Relaxed structures: RuNi2Si4

In RuNi2Si4, every Ni atom was replaced by Co or Pd. Each began in the structure of RuNi2Si4, and the atoms and the lattice relaxed within its symmetry.

RuNi2Si4 (R-3m), unstable to distortion according to a learned potential, relaxed in LDA (our DFT code):
{"group": "R-3m", "cell": {"a": 3.549, "c": 24.943}, "sites": [["Ni", "6c", 0, 0, 0.1021], ["Ru", "3a", 0, 0, 0], ["Si", "6c", 0, 0, 0.1949], ["Si", "6c", 0, 0, 0.3877]]}

RuNi2Si4 (R-3m), unstable to distortion according to a learned potential, relaxed in SG4 (VASP):
{"group": "R-3m", "cell": {"a": 3.566, "c": 25.154}, "sites": [["Ni", "6c", 0, 0, 0.1019], ["Ru", "3a", 0, 0, 0], ["Si", "6c", 0, 0, 0.1947], ["Si", "6c", 0, 0, 0.3879]]}

RuNi2Si4 (R-3m), unstable to distortion according to a learned potential, relaxed in HSE06 (our DFT code):
{"group": "R-3m", "cell": {"a": 3.553, "c": 25.322}, "sites": [["Ni", "6c", 0, 0, 0.1022], ["Ru", "3a", 0, 0, 0], ["Si", "6c", 0, 0, 0.1941], ["Si", "6c", 0, 0, 0.3885]]}

RuCo2Si4 (R-3m), unstable to distortion according to a learned potential, relaxed in PBEsol (VASP):
{"group": "R-3m", "cell": {"a": 3.51, "c": 25.517}, "sites": [["Co", "6c", 0, 0, 0.1019], ["Ru", "3a", 0, 0, 0], ["Si", "6c", 0, 0, 0.1939], ["Si", "6c", 0, 0, 0.3889]]}

RuCo2Si4 (R-3m), unstable to distortion according to a learned potential, relaxed in LDA (our DFT code):
{"group": "R-3m", "cell": {"a": 3.485, "c": 25.323}, "sites": [["Co", "6c", 0, 0, 0.102], ["Ru", "3a", 0, 0, 0], ["Si", "6c", 0, 0, 0.194], ["Si", "6c", 0, 0, 0.3889]]}

RuCo2Si4 (R-3m), unstable to distortion according to a learned potential, relaxed in SG4 (VASP):
{"group": "R-3m", "cell": {"a": 3.503, "c": 25.524}, "sites": [["Co", "6c", 0, 0, 0.1018], ["Ru", "3a", 0, 0, 0], ["Si", "6c", 0, 0, 0.1939], ["Si", "6c", 0, 0, 0.389]]}

RuCo2Si4 (R-3m), unstable to distortion according to a learned potential, relaxed in HSE06 (our DFT code):
{"group": "R-3m", "cell": {"a": 3.472, "c": 25.849}, "sites": [["Co", "6c", 0, 0, 0.1025], ["Ru", "3a", 0, 0, 0], ["Si", "6c", 0, 0, 0.1935], ["Si", "6c", 0, 0, 0.39]]}

RuPd2Si4 (R-3m), unstable to distortion according to a learned potential, relaxed in PBEsol (VASP):
{"group": "R-3m", "cell": {"a": 3.699, "c": 27.046}, "sites": [["Pd", "6c", 0, 0, 0.0994], ["Ru", "3a", 0, 0, 0], ["Si", "6c", 0, 0, 0.1917], ["Si", "6c", 0, 0, 0.3764]]}

RuPd2Si4 (R-3m), unstable to distortion according to a learned potential, relaxed in LDA (our DFT code):
{"group": "R-3m", "cell": {"a": 3.68, "c": 26.793}, "sites": [["Pd", "6c", 0, 0, 0.0996], ["Ru", "3a", 0, 0, 0], ["Si", "6c", 0, 0, 0.1922], ["Si", "6c", 0, 0, 0.3765]]}

RuPd2Si4 (R-3m), unstable to distortion according to a learned potential, relaxed in SG4 (VASP):
{"group": "R-3m", "cell": {"a": 3.684, "c": 27.087}, "sites": [["Pd", "6c", 0, 0, 0.0992], ["Ru", "3a", 0, 0, 0], ["Si", "6c", 0, 0, 0.1914], ["Si", "6c", 0, 0, 0.3767]]}

RuPd2Si4 (R-3m), unstable to distortion according to a learned potential, relaxed in HSE06 (our DFT code):
{"group": "R-3m", "cell": {"a": 3.677, "c": 27.388}, "sites": [["Pd", "6c", 0, 0, 0.099], ["Ru", "3a", 0, 0, 0], ["Si", "6c", 0, 0, 0.1903], ["Si", "6c", 0, 0, 0.376]]}

RuPd2Si4 (R-3m), held on the lattice of RuNi2Si4, relaxed in r2SCAN (our DFT code):
{"group": "R-3m", "cell": {"a": 3.579, "c": 25.187}, "sites": [["Pd", "6c", 0, 0, 0.1001], ["Ru", "3a", 0, 0, 0], ["Si", "6c", 0, 0, 0.1928], ["Si", "6c", 0, 0, 0.3781]]}

RuPd2Si4 (R-3m), held on the lattice of RuNi2Si4, relaxed in PBEsol (VASP):
{"group": "R-3m", "cell": {"a": 3.573, "c": 25.15}, "sites": [["Pd", "6c", 0, 0, 0.1], ["Ru", "3a", 0, 0, 0], ["Si", "6c", 0, 0, 0.1932], ["Si", "6c", 0, 0, 0.3783]]}

RuPd2Si4 (R-3m), held on the lattice of RuNi2Si4, relaxed in LDA (our DFT code):
{"group": "R-3m", "cell": {"a": 3.549, "c": 24.942}, "sites": [["Pd", "6c", 0, 0, 0.1001], ["Ru", "3a", 0, 0, 0], ["Si", "6c", 0, 0, 0.1933], ["Si", "6c", 0, 0, 0.3784]]}

RuPd2Si4 (R-3m), held on the lattice of RuNi2Si4, relaxed in SG4 (VASP):
{"group": "R-3m", "cell": {"a": 3.566, "c": 25.153}, "sites": [["Pd", "6c", 0, 0, 0.0999], ["Ru", "3a", 0, 0, 0], ["Si", "6c", 0, 0, 0.1931], ["Si", "6c", 0, 0, 0.3785]]}

RuPd2Si4 (R-3m), held on the lattice of RuNi2Si4, relaxed in HSE06 (our DFT code):
{"group": "R-3m", "cell": {"a": 3.553, "c": 25.32}, "sites": [["Pd", "6c", 0, 0, 0.0999], ["Ru", "3a", 0, 0, 0], ["Si", "6c", 0, 0, 0.1924], ["Si", "6c", 0, 0, 0.3779]]}
